Relaxed structures: Ti5Te4

In Ti5Te4, one Ti atom in 15 (12-fold site) was replaced by Zn or Ga. All runs used one cell of 27 atoms, in which the atoms and the lattice relaxed.

Ti5Te4 (I4/m), relaxed in GAM (VASP):
{"group": "I4/m", "cell": {"a": 10.211, "c": 3.601}, "sites": [["Te", "8h", 0.0502, 0.2851, 0], ["Ti", "2a", 0, 0, 0], ["Ti", "8h", 0.1306, 0.8142, 0.5]]}

Zn substituting for Ti (12-fold site) in Ti5Te4 (I4/m), 1 in 15, relaxed in r2SCAN (VASP):
{"group": "I4/m", "cell": {"a": 10.14, "c": 11.426}, "sites": [["Te", "8h", 0.062, 0.2825, 0], ["Te", "16i", 0.0641, 0.278, 0.3336], ["Ti", "4e", 0, 0, 0.3436], ["Ti", "8h", 0.1186, 0.8119, 0.5], ["Ti", "16i", 0.1143, 0.8195, 0.1681], ["Zn", "2a", 0, 0, 0]]}

Zn substituting for Ti (12-fold site) in Ti5Te4 (I4/m), 1 in 15, relaxed in PBEsol (VASP):
{"group": "I4/m", "cell": {"a": 10.055, "c": 10.993}, "sites": [["Te", "8h", 0.0587, 0.2923, 0], ["Te", "16i", 0.0583, 0.2788, 0.3315], ["Ti", "4e", 0, 0, 0.3343], ["Ti", "8h", 0.1237, 0.8137, 0.5], ["Ti", "16i", 0.1222, 0.8137, 0.1627], ["Zn", "2a", 0, 0, 0]]}

Zn substituting for Ti (12-fold site) in Ti5Te4 (I4/m), 1 in 15, relaxed in GAM (VASP):
{"group": "I4/m", "cell": {"a": 10.198, "c": 10.829}, "sites": [["Te", "8h", 0.0537, 0.2977, 0], ["Te", "16i", 0.0517, 0.2818, 0.3311], ["Ti", "4e", 0, 0, 0.3303], ["Ti", "8h", 0.1291, 0.8165, 0.5], ["Ti", "16i", 0.1285, 0.8141, 0.1617], ["Zn", "2a", 0, 0, 0]]}

Ga substituting for Ti (12-fold site) in Ti5Te4 (I4/m), 1 in 15, relaxed in r2SCAN (VASP):
{"group": "I4/m", "cell": {"a": 10.261, "c": 11.112}, "sites": [["Ga", "2a", 0, 0, 0], ["Te", "8h", 0.0687, 0.3053, 0], ["Te", "16i", 0.0645, 0.2701, 0.3268], ["Ti", "4e", 0, 0, 0.3081], ["Ti", "8h", 0.1142, 0.8207, 0.5], ["Ti", "16i", 0.1164, 0.8118, 0.149]]}

Ga substituting for Ti (12-fold site) in Ti5Te4 (I4/m), 1 in 15, relaxed in PBEsol (VASP):
{"group": "I4/m", "cell": {"a": 10.119, "c": 10.852}, "sites": [["Ga", "2a", 0, 0, 0], ["Te", "8h", 0.0631, 0.3067, 0], ["Te", "16i", 0.0595, 0.2739, 0.3273], ["Ti", "4e", 0, 0, 0.3135], ["Ti", "8h", 0.12, 0.8186, 0.5], ["Ti", "16i", 0.1219, 0.8106, 0.1518]]}

Ga substituting for Ti (12-fold site) in Ti5Te4 (I4/m), 1 in 15, relaxed in GAM (VASP):
{"group": "I4/m", "cell": {"a": 10.232, "c": 10.732}, "sites": [["Ga", "2a", 0, 0, 0], ["Te", "8h", 0.0565, 0.3073, 0], ["Te", "16i", 0.0527, 0.2787, 0.3282], ["Ti", "4e", 0, 0, 0.3192], ["Ti", "8h", 0.1264, 0.8193, 0.5], ["Ti", "16i", 0.1279, 0.8127, 0.1542]]}
